Relaxed structures: Sn4STe3

A uniaxial stress strained Sn4STe3 along [11-20]. Positive strain is tensile. Indices refer to the conventional cell of the ordered crystal (R-3m). On the cubic axes of the simpler crystal in which S and Te aren't told apart, [11-20] is of the type <110>. The atoms and the rest of the lattice relaxed, so that the only stress is the imposed one.

Sn4STe3 (R-3m), relaxed in N12 (VASP):
{"group": "R-3m", "cell": {"a": 4.373, "c": 42.498}, "sites": [["S", "3a", 0, 0, 0], ["Sn", "6c", 0, 0, 0.1228], ["Sn", "6c", 0, 0, 0.3681], ["Te", "3b", 0, 0, 0.5], ["Te", "6c", 0, 0, 0.2546]]}

Sn4STe3 (R-3m), relaxed in r2SCAN+SOC (our DFT code):
{"group": "R-3m", "cell": {"a": 4.411, "c": 42.883}, "sites": [["S", "3a", 0, 0, 0], ["Sn", "6c", 0, 0, 0.1228], ["Sn", "6c", 0, 0, 0.3683], ["Te", "3b", 0, 0, 0.5], ["Te", "6c", 0, 0, 0.2544]]}

Sn4STe3 (R-3m), relaxed in r2SCAN0+SOC (our DFT code) (doubtful: the cells may be in different spin or electronic states, so their differences needn't come from the stated change):
{"group": "R-3m", "cell": {"a": 4.403, "c": 42.807}, "sites": [["S", "3a", 0, 0, 0], ["Sn", "6c", 0, 0, 0.1228], ["Sn", "6c", 0, 0, 0.3686], ["Te", "3b", 0, 0, 0.5], ["Te", "6c", 0, 0, 0.2543]]}

Sn4STe3 (R-3m), -1% uniaxial strain along [11-20], relaxed in r2SCAN (our DFT code):
{"group": "C2/m", "cell": {"a": 7.664, "b": 4.365, "c": 14.611, "beta": 100.42}, "sites": [["S", "2a", 0, 0, 0], ["Sn", "4i", 0.1235, 0, 0.3685], ["Sn", "4i", 0.13, 0.5, 0.8947], ["Te", "2d", 0, 0.5, 0.5], ["Te", "4i", 0.2461, 0.5, 0.2369]]}

Sn4STe3 (R-3m), -1% uniaxial strain along [11-20], relaxed in PBEsol (our DFT code):
{"group": "C2/m", "cell": {"a": 7.564, "b": 4.313, "c": 14.398, "beta": 100.41}, "sites": [["S", "2a", 0, 0, 0], ["Sn", "4i", 0.1231, 0, 0.3682], ["Sn", "4i", 0.1312, 0.5, 0.8961], ["Te", "2d", 0, 0.5, 0.5], ["Te", "4i", 0.2456, 0.5, 0.2359]]}

Sn4STe3 (R-3m), +1% uniaxial strain along [11-20], relaxed in r2SCAN (our DFT code):
{"group": "C2/m", "cell": {"a": 7.617, "b": 4.454, "c": 14.48, "beta": 99.79}, "sites": [["S", "2a", 0, 0, 0], ["Sn", "4i", 0.1222, 0, 0.3685], ["Sn", "4i", 0.1332, 0.5, 0.8949], ["Te", "2d", 0, 0.5, 0.5], ["Te", "4i", 0.2452, 0.5, 0.2369]]}

Sn4STe3 (R-3m), +1% uniaxial strain along [11-20], relaxed in PBEsol (our DFT code):
{"group": "C2/m", "cell": {"a": 7.526, "b": 4.401, "c": 14.252, "beta": 99.81}, "sites": [["S", "2a", 0, 0, 0], ["Sn", "4i", 0.1223, 0, 0.3681], ["Sn", "4i", 0.133, 0.5, 0.8964], ["Te", "2d", 0, 0.5, 0.5], ["Te", "4i", 0.245, 0.5, 0.2358]]}

Sn4STe3 (R-3m), +1% uniaxial strain along [11-20], relaxed in r2SCAN0+SOC (our DFT code) (doubtful: the cells may be in different spin or electronic states, so their differences needn't come from the stated change):
{"group": "C2/m", "cell": {"a": 7.617, "b": 4.451, "c": 14.451, "beta": 99.98}, "sites": [["S", "2a", 0, 0, 0], ["Sn", "4i", 0.1215, 0, 0.3685], ["Sn", "4i", 0.135, 0.5, 0.8944], ["Te", "2d", 0, 0.5, 0.5], ["Te", "4i", 0.2448, 0.5, 0.2374]]}

Sn4STe3 (R-3m), +2% uniaxial strain along [11-20], relaxed in r2SCAN (our DFT code):
{"group": "C2/m", "cell": {"a": 7.602, "b": 4.498, "c": 14.401, "beta": 99.56}, "sites": [["S", "2a", 0, 0, 0], ["Sn", "4i", 0.1215, 0, 0.3684], ["Sn", "4i", 0.1349, 0.5, 0.895], ["Te", "2d", 0, 0.5, 0.5], ["Te", "4i", 0.2446, 0.5, 0.2368]]}

Sn4STe3 (R-3m), +2% uniaxial strain along [11-20], relaxed in PBEsol (our DFT code):
{"group": "C2/m", "cell": {"a": 7.507, "b": 4.444, "c": 14.183, "beta": 99.52}, "sites": [["S", "2a", 0, 0, 0], ["Sn", "4i", 0.122, 0, 0.3681], ["Sn", "4i", 0.1339, 0.5, 0.8965], ["Te", "2d", 0, 0.5, 0.5], ["Te", "4i", 0.2446, 0.5, 0.2357]]}

Sn4STe3 (R-3m), +2% uniaxial strain along [11-20], relaxed in N12 (VASP):
{"group": "C2/m", "cell": {"a": 7.53, "b": 4.461, "c": 14.263, "beta": 99.51}, "sites": [["S", "2a", 0, 0, 0], ["Sn", "4i", 0.1215, 0, 0.3682], ["Sn", "4i", 0.1349, 0.5, 0.896], ["Te", "2d", 0, 0.5, 0.5], ["Te", "4i", 0.2445, 0.5, 0.2362]]}

Sn4STe3 (R-3m), +2% uniaxial strain along [11-20], relaxed in r2SCAN+SOC (our DFT code):
{"group": "C2/m", "cell": {"a": 7.595, "b": 4.499, "c": 14.402, "beta": 99.53}, "sites": [["S", "2a", 0, 0, 0], ["Sn", "4i", 0.1214, 0, 0.3684], ["Sn", "4i", 0.1353, 0.5, 0.8952], ["Te", "2d", 0, 0.5, 0.5], ["Te", "4i", 0.2445, 0.5, 0.2366]]}

Sn4STe3 (R-3m), +2% uniaxial strain along [11-20], relaxed in LDA (CP2K):
{"group": "C2/m", "cell": {"a": 7.463, "b": 4.417, "c": 14.101, "beta": 99.55}, "sites": [["S", "2a", 0, 0, 0], ["Sn", "4i", 0.122, 0, 0.3682], ["Sn", "4i", 0.1336, 0.5, 0.8961], ["Te", "2d", 0, 0.5, 0.5], ["Te", "4i", 0.2448, 0.5, 0.236]]}

Sn4STe3 (R-3m), +2% uniaxial strain along [11-20], other dimensions held, relaxed in r2SCAN (our DFT code):
{"group": "C2/m", "cell": {"a": 7.638, "b": 4.498, "c": 14.549, "beta": 100.08}, "sites": [["S", "2a", 0, 0, 0], ["Sn", "4i", 0.1214, 0, 0.3686], ["Sn", "4i", 0.1356, 0.5, 0.8947], ["Te", "2d", 0, 0.5, 0.5], ["Te", "4i", 0.2445, 0.5, 0.237]]}

Sn4STe3 (R-3m), +2% uniaxial strain along [11-20], other dimensions held, relaxed in PBEsol (our DFT code):
{"group": "C2/m", "cell": {"a": 7.547, "b": 4.444, "c": 14.321, "beta": 100.12}, "sites": [["S", "2a", 0, 0, 0], ["Sn", "4i", 0.1219, 0, 0.3682], ["Sn", "4i", 0.1343, 0.5, 0.8962], ["Te", "2d", 0, 0.5, 0.5], ["Te", "4i", 0.2445, 0.5, 0.236]]}

Sn4STe3 (R-3m), +2% uniaxial strain along [11-20], other dimensions held, relaxed in r2SCAN0+SOC (our DFT code) (doubtful: the cells may be in different spin or electronic states, so their differences needn't come from the stated change):
{"group": "C2/m", "cell": {"a": 7.633, "b": 4.495, "c": 14.502, "beta": 100.1}, "sites": [["S", "2a", 0, 0, 0], ["Sn", "4i", 0.1192, 0, 0.3686], ["Sn", "4i", 0.1405, 0.5, 0.8942], ["Te", "2d", 0, 0.5, 0.5], ["Te", "4i", 0.2436, 0.5, 0.2375]]}
